Relaxed structures: ZrO2

In ZrO2, a fraction x of the Zr atoms was replaced by Sn. Every composition used one cell of 24 atoms with 8 of these sites, and the atoms and the lattice relaxed.

Zr5Sn3O16 (P1), relaxed in PBEsol:
24
Lattice="5.0805 0.0117 0.0055 0.0232 10.0432 -0.0185 0.0057 -0.0096 5.2289" pbc="T T T"
Zr 1.306 3.86 0.163
Sn 1.229 8.891 0.163
O 4.45 7.932 0.642
O 3.208 2.943 0.663
O 2.543 0.26 1.268
O 5.07 5.216 1.264
O 2.53 5.275 1.327
O 0.01 0.203 1.387
O 0.671 2.893 1.943
O 1.904 7.96 1.932
Sn 3.882 3.849 2.44
Zr 3.818 8.872 2.44
Sn 1.349 1.164 2.796
Zr 1.258 6.199 2.758
O 4.429 7.118 3.248
O 3.224 2.113 3.289
O 2.537 4.809 3.819
O 0.039 9.778 3.863
O 5.065 4.789 3.982
O 2.573 9.849 3.978
O 1.894 7.134 4.542
O 0.677 2.081 4.566
Zr 3.789 6.178 5.041
Zr 3.856 1.178 5.078

ZrSnO4 (P212121), relaxed in r2SCAN:
{"group": "P2_12_12_1", "cell": {"a": 5.095, "b": 5.226, "c": 10.043}, "sites": [["O", "4a", 0.1163, 0.1215, 0.5434], ["O", "4a", 0.1192, 0.6209, 0.4633], ["O", "4a", 0.2478, 0.5144, 0.7318], ["O", "4a", 0.2488, 0.9935, 0.7765], ["Sn", "4a", 0.0158, 0.2838, 0.8655], ["Zr", "4a", 0.0067, 0.7795, 0.1319]]}

ZrSnO4 (P212121), relaxed in PBEsol:
{"group": "P2_12_12_1", "cell": {"a": 5.088, "b": 5.225, "c": 10.026}, "sites": [["O", "4a", 0.118, 0.6211, 0.4619], ["O", "4a", 0.1182, 0.1234, 0.5429], ["O", "4a", 0.2487, 0.9921, 0.776], ["O", "4a", 0.2498, 0.486, 0.2313], ["Sn", "4a", 0.0147, 0.284, 0.8656], ["Zr", "4a", 0.0066, 0.7799, 0.1322]]}

ZrSn7O16 (P1), relaxed in r2SCAN:
24
Lattice="5.0826 0.0211 0.0062 0.0418 10.0262 0.0017 0.0064 0.0009 5.1813" pbc="T T T"
Sn 1.387 3.831 0.162
Sn 1.221 8.859 0.161
O 3.248 2.923 0.681
O 4.452 7.967 0.674
O 2.591 0.236 1.239
O 2.481 5.224 1.313
O 5.026 5.269 1.336
O 0.054 0.241 1.36
O 0.695 2.915 1.915
O 1.923 7.906 1.891
Sn 3.916 3.842 2.446
Sn 3.765 8.875 2.429
Sn 1.202 6.183 2.748
Sn 1.387 1.193 2.752
O 3.251 2.098 3.269
O 4.437 7.153 3.262
O 2.561 4.786 3.792
O 2.551 9.808 3.92
O 5.098 9.823 3.857
O 5.105 4.82 4.001
O 0.711 2.108 4.504
O 1.875 7.114 4.497
Sn 3.94 1.199 5.028
Zr 3.773 6.224 5.04

SnO2 (Pbca), relaxed in r2SCAN:
{"group": "Pbca", "cell": {"a": 5.081, "b": 10.004, "c": 5.164}, "sites": [["O", "8c", 0.0067, 0.0228, 0.2592], ["O", "8c", 0.1371, 0.2093, 0.8696], ["Sn", "8c", 0.2288, 0.6177, 0.5308]]}

SnO2 (Pbca), relaxed in PBEsol:
{"group": "Pbca", "cell": {"a": 5.093, "b": 10.027, "c": 5.179}, "sites": [["O", "8c", 0.0038, 0.0225, 0.2598], ["O", "8c", 0.1373, 0.2087, 0.8712], ["Sn", "8c", 0.2296, 0.6177, 0.5313]]}
